Relaxed structures: CsNiC2N2Br

One point defect at a time was put into CsNiC2N2Br: N vacancy; C-on-N antisite; Ni-on-Br antisite. The perfect cell has 28 atoms. Its lattice was held, and the atoms relaxed.

CsNiC2N2Br (I4/mmm), spin-polarized, relaxed in r2SCAN (our DFT code):
{"group": "I4/mmm", "cell": {"a": 7.125, "c": 11.54}, "sites": [["Br", "4e", 0, 0, 0.2733], ["C", "8h", 0.1827, 0.1827, 0], ["Cs", "4d", 0, 0.5, 0.25], ["N", "8h", 0.2019, 0.2019, 0.5], ["Ni", "2a", 0, 0, 0], ["Ni", "2b", 0, 0, 0.5]]}

CsNiC2N2Br (I4/mmm), spin-polarized, relaxed in PBEsol (our DFT code):
{"group": "I4/mmm", "cell": {"a": 7.045, "c": 11.263}, "sites": [["Br", "4e", 0, 0, 0.2699], ["C", "8h", 0.1833, 0.1833, 0], ["Cs", "4d", 0, 0.5, 0.25], ["N", "8h", 0.1992, 0.1992, 0.5], ["Ni", "2a", 0, 0, 0], ["Ni", "2b", 0, 0, 0.5]]}

CsNiC2N2Br (I4/mmm), spin-polarized, relaxed in BEEF-vdW (VASP):
{"group": "I4/mmm", "cell": {"a": 7.22, "c": 12.033}, "sites": [["Br", "4e", 0, 0, 0.2768], ["C", "8h", 0.183, 0.183, 0], ["Cs", "4d", 0, 0.5, 0.25], ["N", "8h", 0.2023, 0.2023, 0.5], ["Ni", "2a", 0, 0, 0], ["Ni", "2b", 0, 0, 0.5]]}

CsNiC2N2Br (I4/mmm), spin-polarized, relaxed in r2SCAN+rVV10 (our DFT code):
{"group": "I4/mmm", "cell": {"a": 7.101, "c": 11.268}, "sites": [["Br", "4e", 0, 0, 0.27], ["C", "8h", 0.1828, 0.1828, 0], ["Cs", "4d", 0, 0.5, 0.25], ["N", "8h", 0.2014, 0.2014, 0.5], ["Ni", "2a", 0, 0, 0], ["Ni", "2b", 0, 0, 0.5]]}

CsNiC2N2Br (I4/mmm), spin-polarized, relaxed in HSE06 (our DFT code):
{"group": "I4/mmm", "cell": {"a": 7.165, "c": 12.02}, "sites": [["Br", "4e", 0, 0, 0.2806], ["C", "8h", 0.183, 0.183, 0], ["Cs", "4d", 0, 0.5, 0.25], ["N", "8h", 0.2029, 0.2029, 0.5], ["Ni", "2a", 0, 0, 0], ["Ni", "2b", 0, 0, 0.5]]}

A neutral N vacancy in CsNiC2N2Br (I4/mmm), 28-atom cell, spin-polarized, relaxed in r2SCAN (our DFT code) (doubtful: the result may have an error that comes from the set-up or the analysis):
27
Lattice="0 7.1252 0 7.1252 0 0 0 0 -11.5398" pbc="T T T"
Br 3.515 3.515 -9.004
Cs 7.084 3.487 -8.647
Cs 3.487 7.084 -8.647
Br 7.044 7.044 -8.358
N 1.369 1.369 -5.77
N 5.614 1.37 -5.77
C 2.191 2.191 -5.77
C 4.792 2.192 -5.77
Ni 3.491 3.491 -5.77
C 2.192 4.792 -5.77
C 4.791 4.791 -5.77
N 1.37 5.614 -5.77
N 5.613 5.613 -5.77
Ni 7.052 7.052 -5.77
Br 7.044 7.044 -3.182
Cs 7.084 3.487 -2.892
Cs 3.487 7.084 -2.892
Br 3.515 3.515 -2.536
Ni 0.197 0.197 0
C 1.404 1.404 0
C 5.981 1.494 0
N 5.077 2.23 0
Ni 3.708 3.708 0
N 2.23 5.077 0
N 5.105 5.105 0
C 5.927 5.927 0
C 1.494 5.981 0

A neutral N vacancy in CsNiC2N2Br (I4/mmm), 28-atom cell, spin-polarized, relaxed in BEEF-vdW (VASP) (doubtful: the result may have an error that comes from the set-up or the analysis):
27
Lattice="0 7.2196 0 7.2196 0 0 0 0 -12.0328" pbc="T T T"
Br 3.553 3.553 -9.434
Cs 7.173 3.556 -9.015
Cs 3.556 7.173 -9.015
Br 7.157 7.157 -8.673
N 1.398 1.398 -6.016
N 5.694 1.398 -6.016
C 2.227 2.227 -6.016
C 4.867 2.227 -6.016
Ni 3.546 3.546 -6.016
C 2.227 4.867 -6.016
C 4.866 4.866 -6.016
N 1.398 5.694 -6.016
N 5.694 5.694 -6.016
Ni 7.156 7.156 -6.016
Br 7.157 7.157 -3.36
Cs 7.173 3.556 -3.018
Cs 3.556 7.173 -3.018
Br 3.553 3.553 -2.599
Ni 0.185 0.185 0
C 1.403 1.403 0
C 6.038 1.506 0
N 5.122 2.242 0
Ni 3.751 3.751 0
N 2.242 5.122 0
N 5.157 5.157 0
C 1.506 6.038 0
C 5.985 5.985 0

A neutral N vacancy in CsNiC2N2Br (I4/mmm), 28-atom cell, spin-polarized, relaxed in r2SCAN+rVV10 (our DFT code) (doubtful: the result may have an error that comes from the set-up or the analysis):
27
Lattice="0 7.1009 0 7.1009 0 0 0 0 -11.2679" pbc="T T T"
Br 3.499 3.499 -8.745
Cs 7.059 3.479 -8.436
Cs 3.479 7.059 -8.436
Br 7.023 7.023 -8.203
N 1.363 1.363 -5.634
N 5.602 1.365 -5.634
C 2.185 2.185 -5.634
C 4.78 2.187 -5.634
Ni 3.482 3.482 -5.634
C 2.187 4.78 -5.634
C 4.779 4.779 -5.634
N 1.365 5.602 -5.634
N 5.601 5.601 -5.634
Ni 7.032 7.032 -5.634
Br 7.023 7.023 -3.065
Cs 7.059 3.479 -2.832
Cs 3.479 7.059 -2.832
Br 3.499 3.499 -2.522
Ni 0.202 0.202 0
C 1.413 1.413 0
C 5.956 1.488 0
N 5.042 2.212 0
Ni 3.679 3.679 0
N 2.212 5.042 0
N 5.082 5.082 0
C 5.905 5.905 0
C 1.488 5.956 0

A neutral N vacancy in CsNiC2N2Br (I4/mmm), 28-atom cell, spin-polarized, relaxed in HSE06 (our DFT code) (doubtful: the result may have an error that comes from the set-up or the analysis):
27
Lattice="0 7.1653 0 7.1653 0 0 0 0 -12.0198" pbc="T T T"
Br 3.531 3.531 -9.484
Cs 7.12 3.498 -9.029
Cs 3.498 7.12 -9.029
Br 7.077 7.077 -8.618
N 1.376 1.376 -6.01
N 5.63 1.377 -6.01
C 2.193 2.193 -6.01
C 4.814 2.194 -6.01
Ni 3.503 3.503 -6.01
C 2.194 4.814 -6.01
C 4.813 4.813 -6.01
N 1.377 5.63 -6.01
N 5.629 5.629 -6.01
Ni 7.084 7.084 -6.01
Br 7.077 7.077 -3.402
Cs 7.12 3.498 -2.991
Cs 3.498 7.12 -2.991
Br 3.531 3.531 -2.536
Ni 0.192 0.192 0
C 1.401 1.401 0
C 6.037 1.514 0
N 5.15 2.26 0
Ni 3.746 3.746 0
N 2.26 5.15 0
N 5.153 5.153 0
C 1.514 6.037 0
C 5.971 5.971 0

A neutral C-on-N antisite in CsNiC2N2Br (I4/mmm), 28-atom cell, spin-polarized, relaxed in r2SCAN (our DFT code) (doubtful: the result may have an error that comes from the set-up or the analysis):
28
Lattice="0 7.1252 0 7.1252 0 0 0 0 -11.5398" pbc="T T T"
Br 3.603 3.603 -8.965
Cs 3.47 0.057 -8.823
Cs 0.057 3.47 -8.823
Br 7.046 7.046 -8.384
N 1.385 1.385 -5.77
N 5.636 1.386 -5.77
C 2.206 2.206 -5.77
C 4.816 2.209 -5.77
Ni 3.511 3.511 -5.77
C 2.209 4.816 -5.77
C 4.814 4.814 -5.77
N 1.386 5.636 -5.77
N 5.635 5.635 -5.77
Ni 7.066 7.066 -5.77
Br 7.046 7.046 -3.156
Cs 3.47 0.057 -2.716
Cs 0.057 3.47 -2.716
Br 3.603 3.603 -2.575
Ni 0.055 0.055 0
C 1.393 1.393 0
C 5.885 1.377 0
N 5.064 2.205 0
C 2.267 2.267 0
Ni 3.611 3.611 0
N 5.027 5.027 0
N 2.205 5.064 0
C 1.377 5.885 0
C 5.852 5.852 0

A neutral C-on-N antisite in CsNiC2N2Br (I4/mmm), 28-atom cell, spin-polarized, relaxed in PBEsol (our DFT code) (doubtful):
28
Lattice="0 7.0448 0 7.0448 0 0 0 0 -11.2634" pbc="T T T"
Cs 3.427 0.065 -8.588
Cs 0.065 3.427 -8.588
Br 3.565 3.565 -8.48
Br 6.973 6.973 -8.223
N 1.372 1.372 -5.632
N 5.621 1.372 -5.632
C 2.199 2.199 -5.632
C 4.797 2.201 -5.632
Ni 3.497 3.497 -5.632
C 2.201 4.797 -5.632
C 4.793 4.793 -5.632
N 1.372 5.621 -5.632
N 5.619 5.619 -5.632
Ni 7.011 7.011 -5.632
Br 6.973 6.973 -3.04
Br 3.565 3.565 -2.784
Cs 3.427 0.065 -2.675
Cs 0.065 3.427 -2.675
Ni 0.028 0.028 0
C 1.362 1.362 0
C 5.749 1.368 0
C 2.243 2.243 0
N 4.903 2.191 0
Ni 3.56 3.56 0
N 2.191 4.903 0
N 4.925 4.925 0
C 1.368 5.749 0
C 5.756 5.756 0

A neutral C-on-N antisite in CsNiC2N2Br (I4/mmm), 28-atom cell, spin-polarized, relaxed in BEEF-vdW (VASP) (doubtful: the result may have an error that comes from the set-up or the analysis):
28
Lattice="0 7.2196 0 7.2196 0 0 0 0 -12.0328" pbc="T T T"
Br 3.64 3.64 -9.39
Cs 3.523 0.046 -9.164
Cs 0.046 3.523 -9.164
Br 7.145 7.145 -8.693
N 1.406 1.406 -6.016
N 5.709 1.408 -6.016
C 2.235 2.235 -6.016
C 4.883 2.237 -6.016
Ni 3.559 3.559 -6.016
C 2.237 4.883 -6.016
C 4.88 4.88 -6.016
N 1.408 5.709 -6.016
N 5.708 5.708 -6.016
Ni 7.161 7.161 -6.016
Br 7.145 7.145 -3.34
Cs 3.523 0.046 -2.869
Cs 0.046 3.523 -2.869
Br 3.64 3.64 -2.642
Ni 0.064 0.064 0
C 1.422 1.422 0
C 5.959 1.404 0
N 5.12 2.226 0
C 2.3 2.3 0
Ni 3.653 3.653 0
N 2.226 5.12 0
N 5.101 5.101 0
C 5.932 5.932 0
C 1.404 5.959 0

A neutral C-on-N antisite in CsNiC2N2Br (I4/mmm), 28-atom cell, spin-polarized, relaxed in r2SCAN+rVV10 (our DFT code) (doubtful: the result may have an error that comes from the set-up or the analysis):
28
Lattice="0 7.1009 0 7.1009 0 0 0 0 -11.2679" pbc="T T T"
Br 3.593 3.593 -8.697
Cs 3.463 0.059 -8.605
Cs 0.059 3.463 -8.605
Br 7.025 7.025 -8.227
N 1.38 1.38 -5.634
N 5.626 1.383 -5.634
C 2.202 2.202 -5.634
C 4.807 2.206 -5.634
Ni 3.504 3.504 -5.634
C 2.206 4.807 -5.634
C 4.804 4.804 -5.634
N 1.383 5.626 -5.634
N 5.625 5.625 -5.634
Ni 7.047 7.047 -5.634
Br 7.025 7.025 -3.041
Cs 3.463 0.059 -2.663
Cs 0.059 3.463 -2.663
Br 3.593 3.593 -2.571
Ni 0.045 0.045 0
C 1.377 1.377 0
C 5.858 1.367 0
N 5.039 2.196 0
C 2.252 2.252 0
Ni 3.594 3.594 0
N 2.196 5.039 0
N 4.999 4.999 0
C 5.823 5.823 0
C 1.367 5.858 0

A neutral C-on-N antisite in CsNiC2N2Br (I4/mmm), 28-atom cell, spin-polarized, relaxed in HSE06 (our DFT code) (doubtful: the result may have an error that comes from the set-up or the analysis):
28
Lattice="0 7.1653 0 7.1653 0 0 0 0 -12.0198" pbc="T T T"
Br 3.607 3.607 -9.533
Cs 3.47 0.043 -9.204
Cs 0.043 3.47 -9.204
Br 7.067 7.067 -8.638
N 1.376 1.376 -6.01
N 5.632 1.377 -6.01
C 2.193 2.193 -6.01
C 4.817 2.195 -6.01
Ni 3.504 3.504 -6.01
C 2.195 4.817 -6.01
C 4.814 4.814 -6.01
N 1.377 5.632 -6.01
N 5.63 5.63 -6.01
Ni 7.081 7.081 -6.01
Br 7.067 7.067 -3.382
Cs 3.47 0.043 -2.816
Cs 0.043 3.47 -2.816
Br 3.607 3.607 -2.487
Ni 0.103 0.103 0
C 5.959 1.424 0
C 1.455 1.455 0
N 5.137 2.24 0
C 2.326 2.326 0
Ni 3.664 3.664 0
N 2.24 5.137 0
N 5.098 5.098 0
C 5.919 5.919 0
C 1.424 5.959 0

A neutral Ni-on-Br antisite in CsNiC2N2Br (I4/mmm), 28-atom cell, spin-polarized, relaxed in r2SCAN (VASP) (doubtful):
{"group": "P4mm", "cell": {"a": 7.13, "c": 11.503}, "sites": [["Br", "1a", 0, 0, 0.2862], ["Br", "1b", 0.5, 0.5, 0.2206], ["Br", "1b", 0.5, 0.5, 0.769], ["C", "4d", 0.1821, 0.1821, 0.9767], ["C", "4d", 0.3163, 0.3163, 0.5156], ["Cs", "2c", 0, 0.5, 0.2399], ["Cs", "2c", 0, 0.5, 0.743], ["N", "4d", 0.2007, 0.2007, 0.5247], ["N", "4d", 0.2974, 0.2974, 0.9884], ["Ni", "1a", 0, 0, 0.5236], ["Ni", "1a", 0, 0, 0.7414], ["Ni", "1a", 0, 0, 0.9646], ["Ni", "1b", 0.5, 0.5, 0.5132], ["Ni", "1b", 0.5, 0.5, 0.9938]]}

A neutral Ni-on-Br antisite in CsNiC2N2Br (I4/mmm), 28-atom cell, spin-polarized, relaxed in PBEsol (our DFT code) (doubtful: the cell, or its vacuum, may be too small for this result):
{"group": "P4mm", "cell": {"a": 7.045, "c": 11.263}, "sites": [["Br", "1a", 0, 0, 0.2841], ["Br", "1b", 0.5, 0.5, 0.2256], ["Br", "1b", 0.5, 0.5, 0.7634], ["C", "4d", 0.1833, 0.1833, 0.9732], ["C", "4d", 0.3154, 0.3154, 0.5187], ["Cs", "2c", 0, 0.5, 0.2361], ["Cs", "2c", 0, 0.5, 0.7433], ["N", "4d", 0.1981, 0.1981, 0.5291], ["N", "4d", 0.3003, 0.3003, 0.9857], ["Ni", "1a", 0, 0, 0.5267], ["Ni", "1a", 0, 0, 0.7423], ["Ni", "1a", 0, 0, 0.9646], ["Ni", "1b", 0.5, 0.5, 0.5163], ["Ni", "1b", 0.5, 0.5, 0.9915]]}

A neutral Ni-on-Br antisite in CsNiC2N2Br (I4/mmm), 28-atom cell, spin-polarized, relaxed in BEEF-vdW (VASP) (doubtful: the cell, or its vacuum, may be too small for this result):
{"group": "P4mm", "cell": {"a": 7.22, "c": 12.033}, "sites": [["Br", "1a", 0, 0, 0.2805], ["Br", "1b", 0.5, 0.5, 0.2152], ["Br", "1b", 0.5, 0.5, 0.7691], ["C", "4d", 0.1829, 0.1829, 0.9776], ["C", "4d", 0.316, 0.316, 0.5149], ["Cs", "2c", 0, 0.5, 0.248], ["Cs", "2c", 0, 0.5, 0.7458], ["N", "4d", 0.2015, 0.2015, 0.5236], ["N", "4d", 0.2972, 0.2972, 0.9867], ["Ni", "1a", 0, 0, 0.5259], ["Ni", "1a", 0, 0, 0.7388], ["Ni", "1a", 0, 0, 0.9689], ["Ni", "1b", 0.5, 0.5, 0.512], ["Ni", "1b", 0.5, 0.5, 0.9908]]}

A neutral Ni-on-Br antisite in CsNiC2N2Br (I4/mmm), 28-atom cell, spin-polarized, relaxed in r2SCAN+rVV10 (our DFT code) (doubtful: the cell, or its vacuum, may be too small for this result):
{"group": "P4mm", "cell": {"a": 7.101, "c": 11.268}, "sites": [["Br", "1a", 0, 0, 0.2783], ["Br", "1b", 0.5, 0.5, 0.2271], ["Br", "1b", 0.5, 0.5, 0.7688], ["C", "4d", 0.1823, 0.1823, 0.9807], ["C", "4d", 0.3163, 0.3163, 0.5114], ["Cs", "2c", 0, 0.5, 0.2424], ["Cs", "2c", 0, 0.5, 0.744], ["N", "4d", 0.2007, 0.2007, 0.5204], ["N", "4d", 0.2976, 0.2976, 0.9923], ["Ni", "1a", 0, 0, 0.5202], ["Ni", "1a", 0, 0, 0.7395], ["Ni", "1a", 0, 0, 0.9687], ["Ni", "1b", 0.5, 0.5, 0.5079], ["Ni", "1b", 0.5, 0.5, 0.9972]]}

A neutral Ni-on-Br antisite in CsNiC2N2Br (I4/mmm), 28-atom cell, spin-polarized, relaxed in HSE06 (our DFT code) (doubtful: the cell, or its vacuum, may be too small for this result):
{"group": "P4mm", "cell": {"a": 7.165, "c": 12.02}, "sites": [["Br", "1a", 0, 0, 0.2956], ["Br", "1b", 0.5, 0.5, 0.2079], ["Br", "1b", 0.5, 0.5, 0.7724], ["C", "4d", 0.1826, 0.1826, 0.9765], ["C", "4d", 0.3165, 0.3165, 0.5186], ["Cs", "2c", 0, 0.5, 0.2433], ["Cs", "2c", 0, 0.5, 0.7426], ["N", "4d", 0.2025, 0.2025, 0.5243], ["N", "4d", 0.2963, 0.2963, 0.9853], ["Ni", "1a", 0, 0, 0.523], ["Ni", "1a", 0, 0, 0.736], ["Ni", "1a", 0, 0, 0.9667], ["Ni", "1b", 0.5, 0.5, 0.5176], ["Ni", "1b", 0.5, 0.5, 0.9899]]}
